Computed properties of PtNi2TeO6 (R3)

The starting structure is that of Ni3TeO6 (R3), with 1/3 of the Ni replaced by Pt in one ordered arrangement.

The geometry is from PBE (VASP, 520 eV cutoff) under symmetry constraints. Values from the machine-learned potential MACE-MPA-0 follow a separate relaxation.

Computing times, on virtual CPUs of a shared server
Method | k-points | One run
PBE (VASP) | 6×6×6 | 2.9 min on 4 CPUs
MACE-MPA-0 | n/a | under 1 s on 1 CPU
One run is the wall time to compute the 10-atom cell from scratch, at fixed geometry with those k-points, plus any analysis of its bands, orbitals and charges, which differs between methods.

Spin-orbit coupling is left out of the properties listed below, though the crystal holds Pt and Te. In PBE, the conduction edge lies off the points of symmetry and was only roughly located, which at times puts the electron mass 10% or more off. Bulk PtNi2TeO6 was computed with parallel spins. At its relaxed geometry under PBE, one antiparallel start ends within 15 meV per magnetic atom, so the true order is left open.

Trigonal, R3 (No. 146, hexagonal axes), with a = 5.345 Å, c = 14.008 Å
O 9b (0.2705, 0.3078, 0.1114), 9b (0.0342, 0.3772, 0.2790)
Ni 3a (0, 0, 0.0088), 3a (0, 0, 0.2110)
Te 3a (0, 0, 0.7234)
Pt 3a (0, 0, 0.5171)

Ni has 6 O at 2.06 to 2.15 Å; Te has 6 O at 2.19 to 2.21 Å; Pt has 6 O at 2.04 to 2.06 Å.

Property | PBE | MACE-MPA-0
Band gap (eV) | 0.44 | n/a
Formation energy (eV/atom) | −0.642 | n/a
Spin moment per atom (μB) | 0.40 | n/a
Volume per atom (Å³) | 11.55 | 11.82
Bulk modulus (GPa) | 145 | 153
Harmonic-mean electron mass (m_e) | 2.481 | n/a
Shear modulus (GPa) | 47 | 50
Debye temperature from elasticity (K) | 365 | 380
Highest TO phonon at Γ (cm⁻¹) | 534 | 584

In PBE the valence edge is mainly O p and Ni d; the conduction edge is mainly Ni d. In Quantum ESPRESSO, PBE gives a formation energy of −0.586 eV/atom.

At 0 K, PBE finds no imaginary vibration at the zone centre.